Li3H2F (P-3m1)

This crystal was derived from Cs3H2F (P-3m1) by replacing Cs by Li.

Method
We optimised the atoms and lattice with plane-wave r2SCAN in our DFT code, keeping the symmetry. We then ran the hybrid HSE06 (our DFT code) on the result. For comparison we relaxed it with PBEsol (Quantum ESPRESSO) and r2SCAN+D3(BJ)+SOC (our DFT code).

Computing times, on virtual CPUs of a shared AMD EPYC server
Method | k-points | One run
r2SCAN (our DFT code) | 9×9×3 | 9.9 s on 1 CPU
PBEsol (Quantum ESPRESSO) | 9×9×3 | not given
TASK (VASP) | 9×9×3 | not given
r2SCAN+D3(BJ)+SOC (our DFT code) | 9×9×3 | 9.6 s on 1 CPU
HSE06 (our DFT code) | 5×5×2 | 8.8 s on 1 CPU
PBE0 (our DFT code) | 5×5×2 | 9.3 s on 1 CPU
RPA@r2SCAN (VASP) | n/a | not given
HSE06+BSE (VASP) | 14×14×5 | not given
One run is the wall time to compute the 6-atom cell from scratch, at fixed geometry with those k-points, plus any analysis of its bands, orbitals and charges, which differs between methods. The time of a method with +BSE in its name includes its semilocal bands and screening, but not the run whose gap it borrows. The RPA's time for a cell covers about twenty starts of its program, on the primitive cell and several k-meshes, which count as one run.

Properties
Band gap (eV): r2SCAN gives 4.98, HSE06 gives 5.45, PBEsol gives 4.10, r2SCAN+D3(BJ)+SOC gives 5.01
Formation energy (eV/atom): r2SCAN gives −1.359, PBEsol gives −1.282, r2SCAN+D3(BJ)+SOC gives −1.402
Volume per atom (Å³): r2SCAN gives 8.04, PBEsol gives 8.00, r2SCAN+D3(BJ)+SOC gives 7.76
Mean static permittivity: r2SCAN gives 11.0, PBEsol gives 11.3
Bulk modulus (GPa): PBEsol gives 46
Harmonic-mean electron mass (m_e): r2SCAN gives 0.518, PBEsol gives 0.494, r2SCAN+D3(BJ)+SOC gives 0.512
Harmonic-mean hole mass (m_e): r2SCAN gives 1.19, PBEsol gives 1.00, r2SCAN+D3(BJ)+SOC gives 1.12
Mean electronic permittivity: r2SCAN gives 2.96, PBEsol gives 3.31

In r2SCAN the gap is nearly direct; the valence edge is mainly H s; the conduction edge is mainly Li s and Li p. Excitons were added by the Bethe-Salpeter equation (HSE06+BSE, in VASP), on PBEsol bands moved rigidly to the gap of HSE06. In tests, such excitons' binding energies lay up to 35% above those of published calculations. The ions are held still. In a polar crystal their screening weakens the real binding, at times severalfold if it is well under 1 eV. The equation's k-mesh and limited bands can put its refractive index 5% off, or 10% near the absorption edge. HSE06's gap is often 1 to 3 eV too narrow in a wide-gap crystal, and about 1 eV in a thin film, which puts the excitons too low by as much, and an index up to 15% too high. In HSE06+BSE, the lowest direct exciton's binding energy is 0.67 eV, the lowest bright exciton's energy is 4.79 eV and the mean refractive index at 589 nm is 1.98. The binding energy counts from the smallest direct gap, and that exciton is bright. The cohesive energies that follow leave out zero-point motion and spin-orbit coupling. Auxiliary-field quantum Monte Carlo (AFQMC, in our DFT code with VASP) gives a cohesive energy of 3.12 ± 0.05 eV/atom at the r2SCAN geometry, while PBEsol gives 3.11, r2SCAN gives 3.07, Hartree-Fock gives 2.29 and the RPA on Hartree-Fock's orbitals gives 2.93.

Stability
At 0 K, r2SCAN finds no imaginary vibration at the zone centre. The RPA's numerical error is about 5 meV per atom in a crystal with a clear gap and 15 in one without, or at times three times that, so it doesn't resolve smaller differences. In RPA@r2SCAN (VASP), at the r2SCAN geometry, this crystal's formation energy from the elements is −1.364 eV/atom.

Structure
The crystal is trigonal (P-3m1). Its primitive cell in extended XYZ format, in Å:
6
Lattice="2.8271 0 0 -1.4136 2.4483 0 0 0 6.9657" pbc="T T T"
H 0 1.632 5.813
H 1.414 0.816 1.153
F 0 0 3.483
Li 0 0 0
Li 0 1.632 2.333
Li 1.414 0.816 4.632